Relaxed structures: CoPt3Al12

Biaxial strain was applied to CoPt3Al12 in the (001) plane. Positive strain is tensile. The atoms and the rest of the lattice relaxed, so that the only stress is the imposed one.

CoPt3Al12 (P4/mmm), relaxed in r2SCAN (VASP):
{"group": "P4/mmm", "cell": {"a": 3.86, "c": 15.443}, "sites": [["Al", "1c", 0.5, 0.5, 0], ["Al", "1d", 0.5, 0.5, 0.5], ["Al", "2h", 0.5, 0.5, 0.2455], ["Al", "4i", 0, 0.5, 0.1172], ["Al", "4i", 0, 0.5, 0.3728], ["Co", "1a", 0, 0, 0], ["Pt", "1b", 0, 0, 0.5], ["Pt", "2g", 0, 0, 0.2482]]}

CoPt3Al12 (P4/mmm), relaxed in MS1 (VASP):
{"group": "P4/mmm", "cell": {"a": 3.87, "c": 15.487}, "sites": [["Al", "1c", 0.5, 0.5, 0], ["Al", "1d", 0.5, 0.5, 0.5], ["Al", "2h", 0.5, 0.5, 0.2459], ["Al", "4i", 0, 0.5, 0.1174], ["Al", "4i", 0, 0.5, 0.3728], ["Co", "1a", 0, 0, 0], ["Pt", "1b", 0, 0, 0.5], ["Pt", "2g", 0, 0, 0.2476]]}

CoPt3Al12 (P4/mmm), -0.75% biaxial strain in the (001) plane, relaxed in r2SCAN (VASP):
{"group": "P4/mmm", "cell": {"a": 3.831, "c": 15.523}, "sites": [["Al", "1c", 0.5, 0.5, 0], ["Al", "1d", 0.5, 0.5, 0.5], ["Al", "2h", 0.5, 0.5, 0.2454], ["Al", "4i", 0, 0.5, 0.1172], ["Al", "4i", 0, 0.5, 0.3729], ["Co", "1a", 0, 0, 0], ["Pt", "1b", 0, 0, 0.5], ["Pt", "2g", 0, 0, 0.2484]]}

CoPt3Al12 (P4/mmm), -0.75% biaxial strain in the (001) plane, relaxed in PBEsol (VASP):
{"group": "P4/mmm", "cell": {"a": 3.835, "c": 15.534}, "sites": [["Al", "1c", 0.5, 0.5, 0], ["Al", "1d", 0.5, 0.5, 0.5], ["Al", "2h", 0.5, 0.5, 0.2455], ["Al", "4i", 0, 0.5, 0.1172], ["Al", "4i", 0, 0.5, 0.3728], ["Co", "1a", 0, 0, 0], ["Pt", "1b", 0, 0, 0.5], ["Pt", "2g", 0, 0, 0.248]]}

CoPt3Al12 (P4/mmm), -0.75% biaxial strain in the (001) plane, relaxed in MS1 (VASP):
{"group": "P4/mmm", "cell": {"a": 3.842, "c": 15.562}, "sites": [["Al", "1c", 0.5, 0.5, 0], ["Al", "1d", 0.5, 0.5, 0.5], ["Al", "2h", 0.5, 0.5, 0.2457], ["Al", "4i", 0, 0.5, 0.1173], ["Al", "4i", 0, 0.5, 0.3728], ["Co", "1a", 0, 0, 0], ["Pt", "1b", 0, 0, 0.5], ["Pt", "2g", 0, 0, 0.2476]]}

CoPt3Al12 (P4/mmm), -1.5% biaxial strain in the (001) plane, relaxed in r2SCAN (VASP):
{"group": "P4/mmm", "cell": {"a": 3.802, "c": 15.6}, "sites": [["Al", "1c", 0.5, 0.5, 0], ["Al", "1d", 0.5, 0.5, 0.5], ["Al", "2h", 0.5, 0.5, 0.2453], ["Al", "4i", 0, 0.5, 0.1171], ["Al", "4i", 0, 0.5, 0.3729], ["Co", "1a", 0, 0, 0], ["Pt", "1b", 0, 0, 0.5], ["Pt", "2g", 0, 0, 0.2485]]}

CoPt3Al12 (P4/mmm), -1.5% biaxial strain in the (001) plane, relaxed in PBEsol (VASP):
{"group": "P4/mmm", "cell": {"a": 3.806, "c": 15.618}, "sites": [["Al", "1c", 0.5, 0.5, 0], ["Al", "1d", 0.5, 0.5, 0.5], ["Al", "2h", 0.5, 0.5, 0.2453], ["Al", "4i", 0, 0.5, 0.1171], ["Al", "4i", 0, 0.5, 0.3728], ["Co", "1a", 0, 0, 0], ["Pt", "1b", 0, 0, 0.5], ["Pt", "2g", 0, 0, 0.2482]]}

CoPt3Al12 (P4/mmm), -1.5% biaxial strain in the (001) plane, relaxed in MS1 (VASP):
{"group": "P4/mmm", "cell": {"a": 3.813, "c": 15.645}, "sites": [["Al", "1c", 0.5, 0.5, 0], ["Al", "1d", 0.5, 0.5, 0.5], ["Al", "2h", 0.5, 0.5, 0.2456], ["Al", "4i", 0, 0.5, 0.1172], ["Al", "4i", 0, 0.5, 0.3728], ["Co", "1a", 0, 0, 0], ["Pt", "1b", 0, 0, 0.5], ["Pt", "2g", 0, 0, 0.2477]]}

CoPt3Al12 (P4/mmm), -2.25% biaxial strain in the (001) plane, relaxed in r2SCAN (VASP):
{"group": "P4/mmm", "cell": {"a": 3.773, "c": 15.683}, "sites": [["Al", "1c", 0.5, 0.5, 0], ["Al", "1d", 0.5, 0.5, 0.5], ["Al", "2h", 0.5, 0.5, 0.2451], ["Al", "4i", 0, 0.5, 0.1171], ["Al", "4i", 0, 0.5, 0.3729], ["Co", "1a", 0, 0, 0], ["Pt", "1b", 0, 0, 0.5], ["Pt", "2g", 0, 0, 0.2488]]}

CoPt3Al12 (P4/mmm), -2.25% biaxial strain in the (001) plane, relaxed in PBEsol (VASP):
{"group": "P4/mmm", "cell": {"a": 3.777, "c": 15.706}, "sites": [["Al", "1c", 0.5, 0.5, 0], ["Al", "1d", 0.5, 0.5, 0.5], ["Al", "2h", 0.5, 0.5, 0.2452], ["Al", "4i", 0, 0.5, 0.1171], ["Al", "4i", 0, 0.5, 0.3728], ["Co", "1a", 0, 0, 0], ["Pt", "1b", 0, 0, 0.5], ["Pt", "2g", 0, 0, 0.2482]]}

CoPt3Al12 (P4/mmm), -2.25% biaxial strain in the (001) plane, relaxed in MS1 (VASP):
{"group": "P4/mmm", "cell": {"a": 3.784, "c": 15.735}, "sites": [["Al", "1c", 0.5, 0.5, 0], ["Al", "1d", 0.5, 0.5, 0.5], ["Al", "2h", 0.5, 0.5, 0.2454], ["Al", "4i", 0, 0.5, 0.1171], ["Al", "4i", 0, 0.5, 0.3728], ["Co", "1a", 0, 0, 0], ["Pt", "1b", 0, 0, 0.5], ["Pt", "2g", 0, 0, 0.2478]]}

CoPt3Al12 (P4/mmm), -2.25% biaxial strain in the (001) plane, other dimensions held, relaxed in r2SCAN (VASP):
{"group": "P4/mmm", "cell": {"a": 3.773, "c": 15.444}, "sites": [["Al", "1c", 0.5, 0.5, 0], ["Al", "1d", 0.5, 0.5, 0.5], ["Al", "2h", 0.5, 0.5, 0.2452], ["Al", "4i", 0, 0.5, 0.117], ["Al", "4i", 0, 0.5, 0.3728], ["Co", "1a", 0, 0, 0], ["Pt", "1b", 0, 0, 0.5], ["Pt", "2g", 0, 0, 0.2482]]}

CoPt3Al12 (P4/mmm), -2.25% biaxial strain in the (001) plane, other dimensions held, relaxed in PBEsol (VASP):
{"group": "P4/mmm", "cell": {"a": 3.777, "c": 15.46}, "sites": [["Al", "1c", 0.5, 0.5, 0], ["Al", "1d", 0.5, 0.5, 0.5], ["Al", "2h", 0.5, 0.5, 0.2452], ["Al", "4i", 0, 0.5, 0.117], ["Al", "4i", 0, 0.5, 0.3728], ["Co", "1a", 0, 0, 0], ["Pt", "1b", 0, 0, 0.5], ["Pt", "2g", 0, 0, 0.2479]]}

CoPt3Al12 (P4/mmm), -2.25% biaxial strain in the (001) plane, other dimensions held, relaxed in MS1 (VASP):
{"group": "P4/mmm", "cell": {"a": 3.784, "c": 15.485}, "sites": [["Al", "1c", 0.5, 0.5, 0], ["Al", "1d", 0.5, 0.5, 0.5], ["Al", "2h", 0.5, 0.5, 0.2455], ["Al", "4i", 0, 0.5, 0.1171], ["Al", "4i", 0, 0.5, 0.3728], ["Co", "1a", 0, 0, 0], ["Pt", "1b", 0, 0, 0.5], ["Pt", "2g", 0, 0, 0.2476]]}
